Relaxed structures: Sc2ZnGeO6

Shear strain was applied to Sc2ZnGeO6 between [11-20] and [1-100]. The strain is the decrease of the right angle between them, in hundredths of a radian. Indices refer to the conventional cell of the ordered crystal (R3). Only the atoms relaxed in the strained cells.

Sc2ZnGeO6 (R3), relaxed in r2SCAN:
{"group": "R3", "cell": {"a": 5.185, "c": 13.892}, "sites": [["Ge", "3a", 0, 0, 0.4715], ["O", "9b", 0.0043, 0.3683, 0.2028], ["O", "9b", 0.0498, 0.6717, 0.0443], ["Sc", "3a", 0, 0, 0.2637], ["Sc", "3a", 0, 0, 0.7709], ["Zn", "3a", 0, 0, 0.9927]]}

Sc2ZnGeO6 (R3), relaxed in PBEsol:
{"group": "R3", "cell": {"a": 5.18, "c": 13.859}, "sites": [["Ge", "3a", 0, 0, 0.4719], ["O", "9b", 0.0019, 0.3661, 0.2031], ["O", "9b", 0.0485, 0.67, 0.0438], ["Sc", "3a", 0, 0, 0.2637], ["Sc", "3a", 0, 0, 0.7709], ["Zn", "3a", 0, 0, 0.9929]]}

Sc2ZnGeO6 (R3), +1.8% shear strain between [11-20] and [1-100], relaxed in r2SCAN:
10
Lattice="2.5794 -1.4737 4.6305 0.0269 2.994 4.6305 -2.6063 -1.5203 4.6305" pbc="T T T"
Sc -0.002 0.006 3.663
O -0.766 -1.273 5.243
O 1.486 -0.014 5.247
O -0.716 1.294 5.247
Ge 0.003 0.002 6.55
O 0.682 -1.476 7.445
O 0.938 1.347 7.442
O -1.626 0.127 7.455
Sc -0.01 -0.004 10.709
Zn 0.013 -0.012 13.79

Sc2ZnGeO6 (R3), +1.8% shear strain between [11-20] and [1-100], relaxed in PBEsol:
10
Lattice="2.5765 -1.472 4.6198 0.0269 2.9906 4.6198 -2.6034 -1.5186 4.6198" pbc="T T T"
Sc -0.002 0.006 3.655
O -0.76 -1.277 5.224
O 1.487 -0.006 5.229
O -0.723 1.292 5.229
Ge 0.003 0.002 6.54
O 0.685 -1.485 7.432
O -1.636 0.128 7.442
O 0.943 1.355 7.429
Sc -0.011 -0.004 10.684
Zn 0.013 -0.012 13.76

Sc2ZnGeO6 (R3), +3.6% shear strain between [11-20] and [1-100], relaxed in r2SCAN:
10
Lattice="2.5659 -1.4503 4.6305 0.0539 2.994 4.6305 -2.6198 -1.5437 4.6305" pbc="T T T"
Sc -0.005 0.012 3.663
O -0.772 -1.272 5.24
O 1.489 -0.005 5.249
O -0.71 1.293 5.249
Ge 0.006 0.004 6.55
O 0.669 -1.473 7.444
O 0.943 1.354 7.437
O -1.626 0.117 7.464
Zn -2.539 1.427 9.157
Sc -0.02 -0.008 10.709

Sc2ZnGeO6 (R3), +3.6% shear strain between [11-20] and [1-100], relaxed in PBEsol:
10
Lattice="2.563 -1.4487 4.6198 0.0538 2.9906 4.6198 -2.6169 -1.5419 4.6198" pbc="T T T"
Sc -0.004 0.013 3.656
O -0.766 -1.275 5.223
O 1.49 0.002 5.23
O -0.717 1.291 5.231
Ge 0.006 0.004 6.54
O 0.673 -1.484 7.43
O 0.948 1.362 7.423
O -1.635 0.119 7.452
Zn -2.536 1.426 9.137
Sc -0.022 -0.008 10.683

Sc2ZnGeO6 (R3), +5.4% shear strain between [11-20] and [1-100], relaxed in r2SCAN:
10
Lattice="2.5524 -1.427 4.6305 0.0808 2.994 4.6305 -2.6333 -1.567 4.6305" pbc="T T T"
Sc -0.008 0.017 3.664
O -0.778 -1.271 5.239
O 1.492 0.003 5.25
O -0.704 1.291 5.251
Ge 0.009 0.007 6.55
O 0.657 -1.47 7.443
O 0.948 1.361 7.432
O -1.625 0.108 7.473
Zn -2.513 1.393 9.154
Sc -0.03 -0.012 10.708

Sc2ZnGeO6 (R3), +5.4% shear strain between [11-20] and [1-100], relaxed in PBEsol:
10
Lattice="2.5496 -1.4254 4.6198 0.0807 2.9906 4.6198 -2.6303 -1.5652 4.6198" pbc="T T T"
Sc -0.007 0.019 3.656
O -0.771 -1.274 5.22
O 1.493 0.011 5.231
O -0.711 1.289 5.232
Ge 0.009 0.006 6.539
O 0.661 -1.481 7.429
O 0.953 1.368 7.418
O -1.635 0.108 7.459
Zn -2.51 1.391 9.135
Sc -0.032 -0.012 10.683
